Crystal record: La2CdGeO6 (P4/mmm)

The starting structure is that of LaCoO3 (Pm-3m), with Co replaced by equal parts of Cd and Ge in one ordered arrangement.

GPAW relaxed the cell in PBEsol, with GPAW's PBE PAW data sets, plane waves to 800 eV, Gaussian smearing of 0.1 eV. A copy was also relaxed with the machine-learned potential MACE-MPA-0 and PBE (VASP).

Computing times, on virtual CPUs of a shared server
Method | k-points | One run
PBEsol (GPAW) | 7×7×4 | 2.6 min on 4 CPUs
PBE (VASP) | 7×7×4 | not given
r2SCAN (VASP) | 7×7×4 | not given
MACE-MPA-0 | n/a | under 1 s on 1 CPU
One run is the wall time to compute the 10-atom cell from scratch, at fixed geometry with those k-points, plus any analysis of its bands, orbitals and charges, which differs between methods.

A machine-learned potential finds that this structure, once disturbed, distorts and gains at least 292 meV per atom. The density of states is a broadened average over interpolated bands, and can be 20% or more from the value at the Fermi level itself. The orbitals' densities at the program's own Fermi level add up to more than the PBEsol density of states. Two such values in three are over 10% too low, and some by half.

The crystal is tetragonal (P4/mmm). Its primitive cell in POSCAR format:
La2CdGeO6
1.0
4.0403 0 0
0 4.0403 0
0 0 7.9561
O Ge Cd La
6 1 1 2
Direct
0 0 0.2235
0.5 0 0
0 0.5 0
0 0 0.7765
0.5 0 0.5
0 0.5 0.5
0 0 0
0 0 0.5
0.5 0.5 0.2612
0.5 0.5 0.7388

Method | Formation energy (eV/atom) | Volume per atom (Å³) | Density of states at E_F (states/eV per atom)
PBEsol | −2.216 | 12.99 | 0.08
MACE-MPA-0 | −2.304 | 13.41 | n/a
PBE | −2.122 | 13.60 | 0.15

It has no band gap in PBEsol.

At 0 K, MACE-MPA-0 finds it unstable, with imaginary vibration at the zone centre (down to 205i cm⁻¹).